Relaxed structures: Hf3S5Te

One point defect at a time was put into a sheet of Hf3S5Te: S vacancy (site 4 of 5); Hf vacancy (6-fold site). The perfect cell has 27 atoms. Its lattice was held, and the atoms relaxed.

A sheet of Hf3S5Te, relaxed in PBE (GPAW):
27
Lattice="2.0949 -10.9058 0 8.3854 7.2648 0 0 0 16.3309" pbc="T T F"
S 6.292 -4.446 6.493
S 5.594 -0.81 6.493
S 4.895 2.825 6.493
S 3.465 -6.873 6.596
S 2.767 -3.238 6.596
S 9.109 -2.02 6.561
S 2.069 0.397 6.596
S 8.411 1.616 6.561
S 7.713 5.251 6.561
Hf 7.677 -6.064 7.941
Hf 4.246 -4.838 7.943
Hf 6.979 -2.429 7.941
Hf 3.548 -1.203 7.943
Hf 6.28 1.206 7.941
Hf 2.85 2.432 7.943
Hf 10.433 -3.65 7.971
Hf 9.735 -0.015 7.971
Hf 9.037 3.621 7.971
S 5.625 -6.458 9.379
S 8.323 -4.055 9.378
S 4.926 -2.823 9.379
S 7.625 -0.42 9.378
S 4.228 0.812 9.379
S 6.926 3.215 9.378
Te 2.817 -8.882 9.899
Te 2.119 -5.247 9.899
Te 1.421 -1.612 9.899

A neutral S vacancy (site 4 of 5) in a sheet of Hf3S5Te, 27-atom cell, relaxed in PBE (GPAW):
26
Lattice="2.0949 -10.9058 0 8.3854 7.2648 0 0 0 16.3309" pbc="T T F"
S 6.278 -4.448 6.467
S 9.132 -1.963 6.529
S 5.581 -0.762 6.458
S 2.082 0.4 6.547
S 4.901 2.776 6.458
S 7.754 5.207 6.529
S 3.396 -6.847 6.611
S 2.712 -3.288 6.611
Hf 4.907 -8.45 7.885
Hf 10.429 -3.651 7.895
Hf 6.994 -2.429 7.889
Hf 3.522 -1.239 7.885
Hf 5.596 4.847 7.889
Hf 4.258 -4.836 7.981
Hf 5.999 1.152 8.052
Hf 1.528 -7.479 8.175
Hf 0.743 -3.393 8.175
S 8.326 -4.055 9.337
S 7.65 -0.338 9.263
S 6.98 3.148 9.263
S 5.658 -6.474 9.362
S 4.951 -2.796 9.362
S 4.105 0.788 9.443
Te 2.093 -5.252 9.901
Te 2.898 -8.979 9.983
Te 1.46 -1.493 9.983

A neutral Hf vacancy (6-fold site) in a sheet of Hf3S5Te, 27-atom cell, relaxed in PBE (GPAW) (doubtful: a reported test of magnetic order or of stability may not show what is said of it):
26
Lattice="2.0949 -10.9058 0 8.3854 7.2648 0 0 0 16.3309" pbc="T T F"
S 9.028 -2.007 6.376
S 8.43 1.619 6.379
S 7.641 5.209 6.376
S 6.357 -4.433 6.54
S 3.618 -6.912 6.576
S 2.895 -3.146 6.576
S 2.073 0.398 6.582
S 5.668 -0.633 6.848
S 5.03 2.688 6.848
Hf 9.752 0.08 7.644
Hf 9.087 3.539 7.644
Hf 10.349 -3.666 7.681
Hf 4.279 -4.832 7.952
Hf 6.983 -2.401 7.961
Hf 3.656 -1.151 7.989
Hf 2.969 2.424 7.989
Hf 5.597 4.817 7.961
S 8.334 -4.053 9.311
S 5.63 -6.468 9.437
S 4.928 -2.812 9.437
S 8.359 -0.779 9.577
S 7.476 3.821 9.577
Te 2.114 -5.248 9.718
S 3.219 0.618 9.755
Te 2.334 -8.994 9.9
Te 0.93 -1.688 9.9
